Relaxed structures: Al5As4Sb

Films of Al5As4Sb with (11-20) faces were cut to different thicknesses. Each has the bulk's composition, and bare surfaces. Indices refer to the conventional cell of the ordered crystal (R3m). The in-plane lattice was held at the bulk's, and all atoms relaxed.

The (11-20) surface of Al5As4Sb (R3m), 4.1 Å film, relaxed in PBEsol (VASP):
20
Lattice="16.8703 0.0022 0 -0.9902 7.0064 0 0 0 15.0433" pbc="T T F"
Sb 1.813 4.055 6.006
As 15.672 1.13 6.316
As 8.776 2.657 6.332
As 11.736 5.381 6.327
As 4.834 6.933 6.317
Al -0.403 3.243 7.25
Al 13.543 0.459 7.293
Al 6.645 1.999 7.314
Al 9.599 4.736 7.301
Al 2.72 6.2 7.294
Al 10.094 1.233 7.742
Al 3.215 2.697 7.749
Al 6.15 5.503 7.729
Al 13.048 3.962 7.751
Al -0.898 6.746 7.793
As 12.231 1.877 8.716
As 5.329 3.43 8.726
As 15.176 4.633 8.728
As 8.281 6.161 8.711
Sb 2.308 0.552 9.037

The (11-20) surface of Al5As4Sb (R3m), 6.1 Å film, relaxed in PBEsol (VASP):
30
Lattice="16.8703 0.0022 0 -0.9902 7.0064 0 0 0 17.0866" pbc="T T F"
Sb 2.013 3.778 6.051
As 15.761 1.018 6.309
As 8.963 2.463 6.326
As 11.901 5.225 6.324
As 5.107 6.683 6.319
Al 2.778 6.181 6.82
Al -0.465 3.294 6.916
Al 13.476 0.502 6.955
Al 6.669 1.96 6.961
Al 9.604 4.731 6.96
Al 16.499 0.176 8.543
Sb 2.297 0.533 8.543
Al 9.74 1.596 8.543
As 12.214 1.902 8.543
Al 2.889 3.128 8.543
As 5.381 3.361 8.543
Al 12.681 4.369 8.543
As 15.165 4.688 8.543
Al 5.856 5.827 8.543
As 8.331 6.128 8.543
Al 13.476 0.502 10.132
Al 6.669 1.96 10.125
Al 9.604 4.731 10.127
Al -0.465 3.294 10.171
Al 2.778 6.181 10.267
As 15.761 1.018 10.777
As 8.963 2.463 10.76
As 11.901 5.225 10.763
As 5.107 6.683 10.768
Sb 2.013 3.778 11.035

The (11-20) surface of Al5As4Sb (R3m), 8.2 Å film, relaxed in PBEsol (VASP):
40
Lattice="16.8703 0.0022 0 -0.9902 7.0064 0 0 0 19.1299" pbc="T T F"
Sb 1.984 3.803 5.896
As 15.776 1.003 6.328
As 8.989 2.464 6.334
As 11.869 5.242 6.33
As 5.111 6.686 6.314
Al 2.816 6.097 6.901
Al -0.38 3.234 7.029
Al 13.536 0.451 7.106
Al 6.743 1.908 7.094
Al 9.631 4.687 7.117
Al 2.979 3.018 8.257
Al 16.607 0.076 8.449
Al 12.746 4.295 8.425
Al 9.823 1.523 8.451
Al 5.884 5.754 8.455
Sb 2.377 0.469 8.617
As 12.274 1.855 8.637
As 5.423 3.307 8.589
As 15.204 4.622 8.587
As 8.34 6.09 8.631
As 15.699 1.118 10.543
As 8.835 2.587 10.499
Sb 1.882 3.973 10.513
As 11.779 5.358 10.493
As 4.928 6.811 10.541
Al 13.241 0.792 10.705
Al 6.379 2.25 10.674
Al 16.112 3.579 10.681
Al 9.327 5.026 10.679
Al 2.484 6.521 10.873
Al 10.126 1.184 12.013
Al 13.04 3.954 12.024
Al 6.248 5.411 12.036
Al -0.875 6.737 12.101
Al 3.311 2.594 12.229
As 12.364 1.739 12.8
As 5.606 3.183 12.816
As 15.281 4.506 12.802
As 8.493 5.967 12.795
Sb 2.48 0.3 13.234
